Magnetic moments of Sc2V3Sn (P63/mmc)

The starting structure is that of Sc2Fe3Si (P63/mmc), with Fe replaced by V, and Si replaced by Sn.

Method
VASP relaxed the atoms and the lattice in PBE, with PBE PAW potentials (Sc_sv, V_pv, Sn_d), a 520 eV cutoff, Gaussian smearing of 0.1 eV and 6×6×3 k-points along the computed cell's own vectors. The spins are collinear and spin–orbit coupling is left out, so no moment has an orbital part. An atom's moment is the part within a sphere round it, so the atoms' moments needn't add up to the cell's.

Computing times, on virtual CPUs of a shared Intel Xeon server
Method | k-points | Work | Runs | Total CPU time
PBE (VASP) | 6×6×3 | 1 cell of 12 atoms, relaxed | 6 | 4.4 h
A total includes any relaxation, mostly from another method's geometry, and further runs for band edges, spin states, other properties or references, whose cells and meshes can differ.

The PBE formation energy is against the pure elements, each relaxed by the same method, and has no fitted corrections. In a test on known compounds, such values lay typically 0.05 eV per atom from measured enthalpies, and over 0.18 in one case of ten. It doesn't show whether the crystal is stable against other compounds.

Structure
The crystal is hexagonal (P63/mmc). Its 12-atom cell in JSON:
{"lattice_angstrom": [[5.2375, 0.0, 0.0], [-2.6187, 4.5358, 0.0], [0.0, 0.0, 9.1586]], "species": ["Sc", "Sc", "Sc", "Sc", "V", "V", "V", "V", "V", "V", "Sn", "Sn"], "fractional": [[0.3333, 0.6667, 0.935], [0.6667, 0.3333, 0.065], [0.6667, 0.3333, 0.435], [0.3333, 0.6667, 0.565], [0.1835, 0.8165, 0.25], [0.1835, 0.367, 0.25], [0.633, 0.8165, 0.25], [0.8165, 0.1835, 0.75], [0.8165, 0.633, 0.75], [0.367, 0.1835, 0.75], [0.0, 0.0, 0.5], [0.0, 0.0, 0.0]]}

Spin moments in μB, in the same order of atoms:
PBE: 0.00 0.00 0.00 0.00 0.00 0.00 0.00 0.00 0.00 0.00 0.00 0.00

Results
Net spin moment of the 12-atom cell: PBE gives 0.00 μB
Formation energy: PBE gives −0.095 eV/atom
Volume: PBE gives 18.13 Å³ per atom

In PBE the state given has no atom with a moment of 0.1 μB or more, and no gap or one of under 0.1 eV. Its spins started with sizes of 2.5 μB on V. The crystal was first relaxed from a start with parallel spins, and two other patterns of signs were then tried at that geometry. Both ended with much the same moments as the first. An order that wasn't tried may lie lower. The relaxation kept the symmetry of the atoms and their starting spins. Any distortions of under 0.02 Å were then averaged out.